Relaxed structures: Pd2Au2Ag3

Films of Pd2Au2Ag3 with (110) faces were cut to different thicknesses. Each has the bulk's composition, and bare surfaces. Indices refer to the conventional cell of the ordered crystal (C2/m). The in-plane lattice was held at the bulk's, and all atoms relaxed.

Pd2Au2Ag3 (C2/m), relaxed in r2SCAN+SOC:
{"group": "C2/m", "cell": {"a": 9.002, "b": 4.08, "c": 6.366, "beta": 98.47}, "sites": [["Ag", "2a", 0, 0, 0], ["Ag", "4i", 0.1437, 0, 0.4283], ["Au", "4i", 0.073, 0.5, 0.718], ["Pd", "4i", 0.2141, 0.5, 0.1401]]}

The (110) surface of Pd2Au2Ag3 (C2/m), 3.7 Å film, relaxed in r2SCAN:
7
Lattice="6.3739 -0.0004 0 -0.6528 4.9087 0 0 0 16.1333" pbc="T T F"
Au 3.829 4.649 6.627
Pd 0.602 0.81 7.077
Ag 3.175 2.061 7.519
Ag 5.721 3.215 8.067
Ag 1.894 4.369 8.614
Pd 5.12 0.712 9.056
Au 1.24 1.781 9.506

The (110) surface of Pd2Au2Ag3 (C2/m), 3.7 Å film, relaxed in PBEsol:
7
Lattice="6.3138 0 0 -0.6463 4.8534 0 0 0 16.1333" pbc="T T F"
Au 3.794 4.599 6.634
Pd 0.597 0.804 7.086
Ag 3.144 2.04 7.529
Ag 5.668 3.179 8.067
Ag 1.877 4.319 8.605
Pd 5.07 0.701 9.047
Au 1.227 1.76 9.5

The (110) surface of Pd2Au2Ag3 (C2/m), 3.7 Å film, relaxed in r2SCAN+SOC:
7
Lattice="6.3661 -0.0074 0 -0.6573 4.8977 0 0 0 16.1333" pbc="T T F"
Au 3.818 4.635 6.641
Pd 0.599 0.807 7.07
Ag 3.17 2.053 7.513
Ag 5.711 3.201 8.067
Ag 1.885 4.356 8.621
Pd 5.114 0.705 9.063
Au 1.237 1.774 9.492

The (110) surface of Pd2Au2Ag3 (C2/m), 7.3 Å film, relaxed in r2SCAN:
14
Lattice="6.3739 -0.0004 0 -0.6528 4.9087 0 0 0 19.8005" pbc="T T F"
Au 3.838 4.668 6.594
Pd 0.574 0.839 7.151
Ag 3.132 2.041 7.425
Ag 5.719 3.169 8.003
Ag 1.879 4.354 8.533
Pd 5.076 0.638 9.162
Au 1.259 1.783 9.642
Au 3.81 2.954 10.159
Pd -0.007 4.099 10.639
Ag 3.189 0.383 11.267
Ag 5.723 1.568 11.797
Ag 1.937 2.696 12.375
Pd 4.495 3.898 12.649
Au 1.23 0.069 13.207

The (110) surface of Pd2Au2Ag3 (C2/m), 7.3 Å film, relaxed in PBEsol:
14
Lattice="6.3138 0 0 -0.6463 4.8534 0 0 0 19.8005" pbc="T T F"
Au 3.809 4.614 6.63
Pd 0.578 0.829 7.175
Ag 3.107 2.016 7.461
Ag 5.668 3.132 8.024
Ag 1.864 4.304 8.549
Pd 5.032 0.631 9.167
Au 1.248 1.762 9.65
Au 3.774 2.922 10.151
Pd -0.011 4.053 10.633
Ag 3.157 0.38 11.251
Ag 5.667 1.552 11.776
Ag 1.914 2.668 12.339
Pd 4.444 3.855 12.626
Au 1.213 0.07 13.171

The (110) surface of Pd2Au2Ag3 (C2/m), 7.3 Å film, relaxed in r2SCAN+SOC:
14
Lattice="6.3661 -0.0074 0 -0.6573 4.8977 0 0 0 19.8005" pbc="T T F"
Au 3.837 4.661 6.608
Pd 0.58 0.842 7.151
Ag 3.13 2.038 7.421
Ag 5.709 3.156 8.004
Ag 1.875 4.343 8.532
Pd 5.072 0.636 9.166
Au 1.261 1.778 9.64
Au 3.797 2.942 10.16
Pd -0.015 4.084 10.634
Ag 3.183 0.377 11.268
Ag 5.714 1.556 11.797
Ag 1.927 2.682 12.379
Pd 4.477 3.878 12.65
Au 1.221 0.059 13.193

The (110) surface of Pd2Au2Ag3 (C2/m), 11.0 Å film, relaxed in r2SCAN:
21
Lattice="6.3739 -0.0004 0 -0.6528 4.9087 0 0 0 23.4677" pbc="T T F"
Au 3.832 4.69 6.59
Pd 0.584 0.846 7.114
Ag 3.12 2.056 7.414
Ag 5.717 3.171 7.973
Ag 1.861 4.358 8.522
Pd 5.088 0.641 9.132
Au 1.245 1.788 9.612
Au 3.822 2.971 10.142
Pd -0.04 4.104 10.673
Ag 3.169 0.354 11.2
Ag 5.721 1.522 11.734
Ag 1.9 2.69 12.267
Pd 4.456 3.848 12.795
Au 1.247 0.073 13.326
Au 3.824 1.255 13.855
Pd -0.019 2.402 14.335
Ag 2.555 3.594 14.946
Ag 5.073 4.781 15.495
Ag 1.949 0.988 16.054
Pd 4.485 2.197 16.354
Au 0.584 3.262 16.878

The (110) surface of Pd2Au2Ag3 (C2/m), 11.0 Å film, relaxed in PBEsol:
21
Lattice="6.3138 0 0 -0.6463 4.8534 0 0 0 23.4677" pbc="T T F"
Au 3.806 4.638 6.645
Pd 0.59 0.838 7.16
Ag 3.101 2.034 7.47
Ag 5.669 3.136 8.017
Ag 1.851 4.31 8.558
Pd 5.046 0.633 9.158
Au 1.238 1.77 9.64
Au 3.788 2.936 10.158
Pd -0.038 4.06 10.684
Ag 3.139 0.35 11.206
Ag 5.668 1.505 11.734
Ag 1.882 2.66 12.262
Pd 4.413 3.803 12.783
Au 1.233 0.074 13.31
Au 3.783 1.24 13.828
Pd -0.025 2.377 14.31
Ag 2.524 3.553 14.91
Ag 5.02 4.727 15.451
Ag 1.921 0.976 15.998
Pd 4.432 2.171 16.308
Au 0.569 3.225 16.823

The (110) surface of Pd2Au2Ag3 (C2/m), 11.0 Å film, relaxed in r2SCAN+SOC:
21
Lattice="6.3661 -0.0074 0 -0.6573 4.8977 0 0 0 23.4677" pbc="T T F"
Au 3.83 4.683 6.601
Pd 0.589 0.853 7.113
Ag 3.121 2.056 7.409
Ag 5.709 3.162 7.975
Ag 1.858 4.352 8.521
Pd 5.086 0.64 9.136
Au 1.248 1.788 9.611
Au 3.812 2.961 10.142
Pd -0.044 4.096 10.672
Ag 3.165 0.351 11.201
Ag 5.713 1.512 11.734
Ag 1.894 2.68 12.266
Pd 4.446 3.833 12.796
Au 1.247 0.07 13.325
Au 3.811 1.243 13.857
Pd -0.026 2.391 14.332
Ag 2.544 3.577 14.946
Ag 5.059 4.759 15.493
Ag 1.939 0.974 16.059
Pd 4.47 2.178 16.355
Au 0.571 3.245 16.866
